Relaxed structures: CdZn3S2Te2

One point defect at a time was put into CdZn3S2Te2: Zn vacancy (site 5 of 6); Cd interstitial. The perfect cell has 32 atoms. Its lattice was held, and the atoms relaxed.

CdZn3S2Te2 (Cm), relaxed in PBEsol:
{"group": "Cm", "cell": {"a": 28.038, "b": 4.1, "c": 7.136, "beta": 104.64}, "sites": [["Cd", "2a", 0.2328, 0.5, 0.7496], ["Cd", "2a", 0.3731, 0, 0.7041], ["S", "2a", 0.0353, 0, 0.7039], ["S", "2a", 0.0387, 0.5, 0.2029], ["S", "2a", 0.1414, 0.5, 0.6419], ["S", "2a", 0.1502, 0, 0.1439], ["Te", "2a", 0.2728, 0, 0.5936], ["Te", "2a", 0.2808, 0.5, 0.1306], ["Te", "2a", 0.4174, 0, 0.4065], ["Te", "2a", 0.4185, 0.5, 0.9298], ["Zn", "2a", 0.0147, 0.5, 0.513], ["Zn", "2a", 0.0148, 0, 0.0162], ["Zn", "2a", 0.121, 0, 0.789], ["Zn", "2a", 0.1246, 0.5, 0.2857], ["Zn", "2a", 0.2359, 0, 0.2271], ["Zn", "2a", 0.378, 0.5, 0.2123]]}

CdZn3S2Te2 (started in Cm), relaxed in HSE06:
32
Lattice="0 8.3178 0 1.8418 -4.1589 -6.9916 -14.162 -2.0795 -0.0309" pbc="T T T"
Te -10.126 -2.079 -6.528
Te -10.126 2.08 -6.528
Zn -1.972 0.001 -5.525
Zn -1.972 4.16 -5.525
Cd -5.249 -2.08 -5.224
Cd -5.249 2.079 -5.224
Cd -9.292 -4.158 -4.956
Cd -9.292 0.001 -4.956
S 0.297 -0.002 -4.929
S 0.297 4.157 -4.929
S -2.842 -2.078 -4.509
S -2.842 2.081 -4.509
Te -6.655 0 -4.163
Te -6.655 4.159 -4.163
Zn 0.548 -2.081 -3.59
Zn 0.548 2.078 -3.59
Te -11.062 0 -2.865
Te -11.062 4.159 -2.865
Zn -2.99 2.08 -2.012
Zn -2.99 6.239 -2.012
Zn -6.279 0.001 -1.606
Zn -6.279 4.16 -1.606
Zn -10.307 -2.079 -1.513
Zn -10.307 2.08 -1.513
S -0.716 2.077 -1.426
S -0.716 6.236 -1.426
S -3.989 0.002 -1.025
S -3.989 4.16 -1.025
Te -7.698 2.081 -0.902
Te -7.698 6.24 -0.902
Zn -0.368 -0.002 -0.116
Zn -0.368 4.157 -0.116

A neutral Zn vacancy (site 5 of 6) in CdZn3S2Te2 (Cm), 32-atom cell, relaxed in PBEsol:
31
Lattice="0 8.1996 0 1.8207 -4.0998 -6.9002 -14.019 -2.0499 -0.0357" pbc="T T T"
Te -10.025 -2.096 -6.46
Te -9.987 2.095 -6.445
Zn -1.982 -0.001 -5.569
Zn -1.995 4.102 -5.481
Cd -5.231 -2.191 -5.193
Cd -5.237 2.192 -5.196
Cd -9.182 -0.015 -4.902
S 0.274 -0.002 -4.866
S 0.282 4.102 -4.884
Cd -9.065 -4.086 -4.805
S -2.838 -2.058 -4.463
S -2.843 2.06 -4.468
Te -6.566 -0.001 -4.136
Te -6.596 4.102 -3.654
Zn 0.495 -2.044 -3.562
Zn 0.482 2.045 -3.572
Te -10.977 0.001 -2.853
Te -10.975 4.095 -2.815
Zn -3 2.134 -1.964
Zn -2.992 6.068 -1.957
Zn -6.23 -0.001 -1.551
Zn -10.112 -2.027 -1.492
Zn -10.115 2.021 -1.478
S -0.703 2.035 -1.428
S -0.694 6.166 -1.416
S -3.959 0.001 -1.025
Te -7.562 2.196 -0.994
S -3.916 4.101 -1.028
Te -7.56 6.001 -0.998
Zn -0.384 0.006 -0.133
Zn -0.453 4.096 -0.145

A neutral Zn vacancy (site 5 of 6) in CdZn3S2Te2 (Cm), 32-atom cell, relaxed in r2SCAN:
31
Lattice="0 8.2712 0 1.832 -4.1356 -6.9624 -14.1165 -2.0678 -0.0388" pbc="T T T"
Te -10.108 -2.105 -6.522
Te -10.067 2.104 -6.506
Zn -1.984 -0.002 -5.609
Zn -2.002 4.138 -5.524
Cd -5.259 -2.202 -5.239
Cd -5.263 2.203 -5.243
Cd -9.24 -0.016 -4.95
Cd -9.137 -4.12 -4.874
S 0.279 -0.003 -4.904
S 0.283 4.139 -4.927
S -2.855 -2.079 -4.501
S -2.858 2.081 -4.506
Te -6.603 0 -4.18
Te -6.65 4.137 -3.726
Zn 0.506 -2.061 -3.59
Zn 0.488 2.062 -3.604
Te -11.053 0.002 -2.889
Te -11.043 4.131 -2.85
Zn -3.01 2.155 -1.974
Zn -3.004 6.119 -1.969
Zn -6.263 0 -1.587
Zn -10.211 -2.041 -1.511
Zn -10.215 2.036 -1.498
S -0.705 2.05 -1.44
S -0.698 6.222 -1.428
S -3.99 0.001 -1.028
Te -7.645 2.167 -0.989
S -3.899 4.137 -1.018
Te -7.641 6.1 -0.995
Zn -0.392 0.005 -0.135
Zn -0.47 4.132 -0.147

A neutral Zn vacancy (site 5 of 6) in CdZn3S2Te2 (Cm), 32-atom cell, relaxed in HSE06:
31
Lattice="0 8.3178 0 1.8418 -4.1589 -6.9916 -14.162 -2.0795 -0.0309" pbc="T T T"
Te -10.117 -2.124 -6.537
Te -10.08 2.124 -6.524
Zn -1.985 -0.002 -5.638
Zn -2.006 4.162 -5.551
Cd -5.293 -2.18 -5.235
Cd -5.296 2.183 -5.241
Cd -9.304 -0.012 -4.987
Cd -9.209 -4.145 -4.875
S 0.285 -0.006 -4.922
S 0.288 4.161 -4.945
S -2.88 -2.094 -4.527
S -2.883 2.099 -4.533
Te -6.656 0.003 -4.207
Te -6.717 4.163 -3.677
Zn 0.506 -2.076 -3.604
Zn 0.497 2.073 -3.615
Te -11.08 0.001 -2.894
Te -11.08 4.154 -2.834
Zn -3.006 2.17 -1.985
Zn -2.999 6.152 -1.977
Zn -6.258 -0.001 -1.612
Zn -10.239 -2.048 -1.524
Zn -10.241 2.043 -1.509
S -0.695 2.061 -1.445
S -0.686 6.253 -1.43
S -3.985 0.002 -1.04
Te -7.645 2.174 -1.001
S -3.903 4.162 -1.028
Te -7.643 6.141 -1.01
Zn -0.378 0.005 -0.132
Zn -0.449 4.151 -0.143

A neutral Cd interstitial in CdZn3S2Te2 (Cm), 32-atom cell, relaxed in PBEsol (doubtful: the result may have an error that comes from the set-up or the analysis):
33
Lattice="0 8.1996 0 1.8207 -4.0998 -6.9002 -14.019 -2.0499 -0.0357" pbc="T T T"
Cd -7.68 -4.366 -6.803
Te -10.028 -2.079 -6.346
Te -10.378 2.602 -5.948
Zn -1.95 -0.069 -5.396
Zn -2.07 4.078 -5.434
Cd -5.102 1.751 -5.291
Cd -9.323 0.27 -5.157
Cd -5.239 -2.215 -5.142
S 0.297 -0.056 -4.801
S 0.161 4.079 -4.813
S -2.87 -2.071 -4.401
S -2.804 1.98 -4.412
Te -6.753 -0.131 -4.17
Te -6.596 3.829 -4.131
Cd -8.879 -2.693 -3.795
Zn 0.452 -2.101 -3.52
Zn 0.412 2.049 -3.536
Te -11.038 -0.037 -2.918
Te -11.034 4.06 -2.714
Zn -2.956 1.981 -1.965
Zn -2.956 6.138 -1.953
Zn -6.214 -0.046 -1.619
Zn -5.934 4.048 -1.598
Zn -10.202 1.954 -1.451
S -0.707 2.006 -1.375
Zn -11.162 -2.054 -1.287
S -0.695 6.119 -1.345
Te -7.566 5.998 -1.065
S -3.969 -0.033 -1.006
Te -7.558 2.079 -0.937
S -3.765 4.047 -0.942
Zn -0.489 -0.062 -0.06
Zn -0.431 4.043 -0.068

A neutral Cd interstitial in CdZn3S2Te2 (Cm), 32-atom cell, relaxed in r2SCAN (doubtful: the result may have an error that comes from the set-up or the analysis):
33
Lattice="0 8.2712 0 1.832 -4.1356 -6.9624 -14.1165 -2.0678 -0.0388" pbc="T T T"
Cd -7.724 -4.455 -6.875
Te -10.118 -2.097 -6.345
Te -10.455 2.555 -6.059
Zn -2.09 4.125 -5.478
Zn -1.959 -0.063 -5.442
Cd -5.12 1.781 -5.367
Cd -5.261 -2.183 -5.233
Cd -9.389 0.257 -5.145
S 0.139 4.128 -4.855
S 0.287 -0.053 -4.84
S -2.889 -2.076 -4.439
S -2.818 2.005 -4.448
Te -6.772 -0.099 -4.226
Te -6.568 3.902 -4.196
Cd -8.94 -2.828 -3.821
Zn 0.463 -2.114 -3.551
Zn 0.398 2.083 -3.568
Te -11.157 0.005 -2.927
Te -11.125 4.073 -2.702
Zn -2.972 2.01 -1.974
Zn -2.978 6.192 -1.967
Zn -6.242 -0.04 -1.662
Zn -5.976 4.059 -1.639
Zn -11.284 -2.052 -1.364
Zn -10.3 1.954 -1.387
S -0.724 2.032 -1.38
S -0.718 6.172 -1.355
Te -7.56 6.052 -1.097
S -3.994 -0.024 -1.015
Te -7.607 2.09 -0.975
S -3.805 4.085 -0.949
Zn -0.515 -0.069 -0.053
Zn -0.424 4.082 -0.054

A neutral Cd interstitial in CdZn3S2Te2 (Cm), 32-atom cell, relaxed in HSE06 (doubtful: the result may have an error that comes from the set-up or the analysis):
33
Lattice="0 8.3178 0 1.8418 -4.1589 -6.9916 -14.162 -2.0795 -0.0309" pbc="T T T"
Cd -7.746 -4.471 -6.859
Te -10.148 -2.133 -6.376
Te -10.457 2.531 -6.065
Zn -1.966 -0.059 -5.451
Zn -2.092 4.142 -5.498
Cd -5.156 1.849 -5.411
Cd -5.302 -2.178 -5.245
Cd -9.445 0.206 -5.134
S 0.287 -0.051 -4.852
S 0.144 4.143 -4.876
S -2.914 -2.093 -4.464
S -2.845 2.02 -4.469
Te -6.782 -0.062 -4.278
Te -6.588 3.951 -4.178
Cd -8.985 -2.87 -3.856
Zn 0.451 -2.131 -3.568
Zn 0.414 2.095 -3.57
Te -11.176 -0.01 -2.9
Te -11.164 4.081 -2.736
Zn -2.975 2.024 -1.982
Zn -2.983 6.231 -1.975
Zn -6.247 -0.032 -1.707
Zn -6.001 4.086 -1.617
Zn -11.302 -2.104 -1.355
Zn -10.319 1.988 -1.393
S -0.723 2.044 -1.379
S -0.719 6.21 -1.361
Te -7.572 6.113 -1.129
S -4 -0.022 -1.024
Te -7.612 2.089 -0.975
S -3.817 4.115 -0.941
Zn -0.502 -0.062 -0.049
Zn -0.43 4.107 -0.049
